Relaxed structures: NbCr2

One point defect at a time was put into NbCr2: Cr vacancy; Nb vacancy; Cr-on-Nb antisite. The perfect cell has 24 atoms. Its lattice was held, and the atoms relaxed.

A neutral Cr vacancy in NbCr2 (Fd-3m), 24-atom cell, relaxed in PBE:
{"group": "R-3m", "cell": {"a": 9.823, "c": 12.031}, "sites": [["Cr", "9d", 0, 0.5, 0.5], ["Cr", "18f", 0, 0.2513, 0], ["Cr", "18h", 0.081, 0.1619, 0.6613], ["Nb", "6c", 0, 0, 0.1259], ["Nb", "18h", 0.0033, 0.5017, 0.8756]]}

A neutral Cr vacancy in NbCr2 (Fd-3m), 24-atom cell, relaxed in r2SCAN:
{"group": "R-3m", "cell": {"a": 9.778, "c": 11.975}, "sites": [["Cr", "9d", 0, 0.5, 0.5], ["Cr", "18f", 0, 0.2512, 0], ["Cr", "18h", 0.0808, 0.1616, 0.6616], ["Nb", "6c", 0, 0, 0.1262], ["Nb", "18h", 0.0033, 0.5016, 0.8756]]}

A neutral Nb vacancy in NbCr2 (Fd-3m), 24-atom cell, relaxed in PBE:
{"group": "P-43m", "cell": {"a": 6.946}, "sites": [["Cr", "4e", 0.1246, 0.1246, 0.1246], ["Cr", "12i", 0.1277, 0.3766, 0.3766], ["Nb", "3d", 0, 0, 0.5], ["Nb", "4e", 0.2569, 0.2569, 0.7431]]}

A neutral Nb vacancy in NbCr2 (Fd-3m), 24-atom cell, relaxed in r2SCAN:
{"group": "P-43m", "cell": {"a": 6.914}, "sites": [["Cr", "4e", 0.1247, 0.1247, 0.1247], ["Cr", "12i", 0.1278, 0.3767, 0.3767], ["Nb", "3d", 0, 0, 0.5], ["Nb", "4e", 0.2575, 0.2575, 0.7425]]}

A neutral Cr-on-Nb antisite in NbCr2 (Fd-3m), 24-atom cell, spin-polarized, relaxed in PBE:
{"group": "P-43m", "cell": {"a": 6.946}, "sites": [["Cr", "1b", 0.5, 0.5, 0.5], ["Cr", "4e", 0.1256, 0.1256, 0.1256], ["Cr", "12i", 0.127, 0.3764, 0.3764], ["Nb", "3d", 0, 0, 0.5], ["Nb", "4e", 0.2541, 0.2541, 0.7459]]}

A neutral Cr-on-Nb antisite in NbCr2 (Fd-3m), 24-atom cell, spin-polarized, relaxed in r2SCAN:
{"group": "P-43m", "cell": {"a": 6.914}, "sites": [["Cr", "1b", 0.5, 0.5, 0.5], ["Cr", "4e", 0.1256, 0.1256, 0.1256], ["Cr", "12i", 0.1265, 0.3763, 0.3763], ["Nb", "3d", 0, 0, 0.5], ["Nb", "4e", 0.2545, 0.2545, 0.7455]]}
